Relaxed structures: Re3MoO12

In Re3MoO12, one O atom in 24 (site 4 of 4) was replaced by N, F or Cl. All runs used one cell of 32 atoms, in which the atoms and the lattice relaxed.

N substituting for O (site 4 of 4) in Re3MoO12 (P4/mmm), 1 in 24, relaxed in r2SCAN:
32
Lattice="5.3011 5.3011 0 5.3602 -5.3602 0 -5.3306 0.0296 -7.5078" pbc="T T T"
O -1.299 -4.002 -7.507
O 1.353 -1.353 -7.502
O -1.311 -1.341 -7.506
O 1.341 1.311 -7.506
Re -2.662 2.662 -7.504
Re -0.012 5.313 -7.504
O 2.671 -2.671 -5.65
O 5.361 -0.06 -5.664
O -0.018 0.018 -5.65
O 2.677 2.624 -5.644
O 3.974 -3.974 -3.754
Re 2.508 -2.508 -3.754
N 1.315 -1.315 -3.754
O 4.004 -1.343 -3.754
Mo 5.424 -0.123 -3.754
Mo -0.153 0.153 -3.754
O 3.986 1.315 -3.754
O 6.644 1.298 -3.754
O 1.324 1.362 -3.754
Re 2.723 2.578 -3.754
O 1.353 3.948 -3.754
O 3.939 3.977 -3.754
O 2.671 -2.671 -1.857
O -0.018 0.018 -1.858
O 2.677 2.624 -1.864
O 5.361 -0.06 -1.844
Re 2.698 -2.698 -0.004
O 1.353 -1.353 -0.006
Re 5.348 -0.047 -0.004
O 1.341 1.311 -0.002
O 4.002 1.299 -0.001
O 3.991 3.96 -0.002

N substituting for O (site 4 of 4) in Re3MoO12 (P4/mmm), 1 in 24, relaxed in PBEsol:
32
Lattice="5.3055 5.3055 0 5.3461 -5.3461 0 -5.3258 0.0203 -7.5087" pbc="T T T"
O 1.352 -1.352 -7.505
O -1.309 -1.346 -7.507
O 1.346 1.309 -7.507
O 4.003 1.303 -7.507
Re -2.652 2.652 -7.505
Re 0.001 5.305 -7.505
O 2.665 -2.665 -5.652
O -0.015 0.015 -5.653
O 5.35 -0.044 -5.662
O 2.673 2.632 -5.645
O 3.965 -3.965 -3.754
Re 2.524 -2.524 -3.754
N 1.314 -1.314 -3.754
O 3.996 -1.333 -3.754
Mo 5.386 -0.08 -3.754
Mo -0.129 0.129 -3.754
O 3.982 1.323 -3.754
O 6.639 1.309 -3.754
O 1.325 1.357 -3.754
Re 2.699 2.607 -3.754
O 1.354 3.951 -3.754
O 3.948 3.981 -3.754
O 2.665 -2.665 -1.857
O -0.015 0.015 -1.856
O 2.673 2.632 -1.864
O 5.35 -0.044 -1.847
Re 2.694 -2.694 -0.003
O 1.352 -1.352 -0.004
Re 5.347 -0.041 -0.003
O 1.346 1.309 -0.001
O 4.003 1.303 -0.002
O 3.997 3.96 -0.001

F substituting for O (site 4 of 4) in Re3MoO12 (P4/mmm), 1 in 24, relaxed in r2SCAN:
32
Lattice="5.3051 5.3051 0 5.3477 -5.3477 0 -5.3264 0.0213 -7.508" pbc="T T T"
O -3.997 1.348 -7.507
O -1.335 1.335 -7.493
Re 2.654 2.651 -7.505
O -1.348 3.997 -7.507
O 1.316 3.989 -7.504
Re -0.02 5.325 -7.505
O 5.32 -0.015 -5.651
O 2.676 -2.676 -5.622
O 0.006 -0.006 -5.639
O 2.655 2.65 -5.635
O 1.371 -3.973 -3.754
O 4.006 -4.006 -3.754
Re 2.739 -2.739 -3.754
O 3.973 -1.371 -3.754
F 1.348 -1.348 -3.754
Mo 5.315 -0.01 -3.754
Mo -0.061 0.061 -3.754
O 1.325 1.334 -3.754
O 3.972 1.333 -3.754
Re 2.647 2.658 -3.754
O 1.326 3.979 -3.754
O 3.971 3.98 -3.754
O 2.676 -2.676 -1.886
O 0.006 -0.006 -1.869
O 5.32 -0.015 -1.857
O 2.655 2.65 -1.873
O 4.013 -4.013 -0.015
O 4 -1.351 -0.001
O 6.664 -1.359 -0.004
Re 5.328 -0.022 -0.003
O 6.656 1.306 -0.001
Re 2.654 2.651 -0.003

F substituting for O (site 4 of 4) in Re3MoO12 (P4/mmm), 1 in 24, relaxed in PBEsol:
32
Lattice="5.3049 5.3049 0 5.345 -5.345 0 -5.325 0.0201 -7.5072" pbc="T T T"
O -3.988 -1.317 -7.506
O -3.996 1.347 -7.506
O -1.335 1.335 -7.492
Re 2.653 2.652 -7.504
O -1.347 3.996 -7.506
Re -0.02 5.324 -7.505
O 2.675 -2.675 -5.621
O 0.004 -0.004 -5.636
O 5.32 -0.015 -5.649
O 2.655 2.65 -5.634
O 1.369 -3.975 -3.754
O 4.004 -4.004 -3.754
Re 2.736 -2.736 -3.754
O 3.975 -1.369 -3.754
F 1.347 -1.347 -3.754
Mo 5.316 -0.011 -3.754
Mo -0.059 0.059 -3.754
O 1.325 1.333 -3.754
O 3.973 1.332 -3.754
Re 2.649 2.656 -3.754
O 1.326 3.979 -3.754
O 3.972 3.98 -3.754
O 2.675 -2.675 -1.887
O 0.004 -0.004 -1.871
O 5.32 -0.015 -1.858
O 2.655 2.65 -1.873
O 4.01 -4.01 -0.015
O 6.662 -1.357 -0.001
O 3.998 -1.349 -0.001
Re 5.326 -0.021 -0.003
O 6.654 1.307 -0.001
Re 2.653 2.652 -0.003

Cl substituting for O (site 4 of 4) in Re3MoO12 (P4/mmm), 1 in 24, relaxed in r2SCAN:
32
Lattice="5.2744 5.2782 0.0706 5.3353 -5.3396 0.0069 -5.3594 -0.0142 -7.5049" pbc="T T T"
O 1.277 -4.043 -7.468
Re -0.043 -0.093 -7.431
Re 5.237 -0.085 -7.393
O 1.242 1.267 -7.423
O -1.387 3.895 -7.436
O 1.254 3.933 -7.263
O 1.28 -1.391 -7.245
O 2.851 -2.987 -5.605
O 5.124 0.027 -5.556
O -0.349 0.146 -5.627
O 2.654 2.474 -5.549
Cl 1.852 -0.771 -4.48
O 1.137 -3.736 -3.766
O 1.499 4.162 -3.833
Re 2.737 -2.771 -3.725
O 4.229 -1.659 -3.657
Mo -0.218 -0.009 -3.672
Mo 5.26 0.008 -3.653
O 0.982 1.607 -3.665
Re 2.501 2.615 -3.698
O 4.111 3.716 -3.682
O 3.716 1.118 -3.521
O 3.665 -4.309 -3.418
O 2.523 -2.545 -1.872
O 0.133 -0.164 -1.86
O 5.445 -0.143 -1.798
O 2.495 2.752 -1.818
O 3.953 1.254 -0.199
O 3.976 -4.05 -0.15
O 3.999 -1.406 0.011
Re 2.681 2.569 0.035
Re 7.917 2.6 0.063
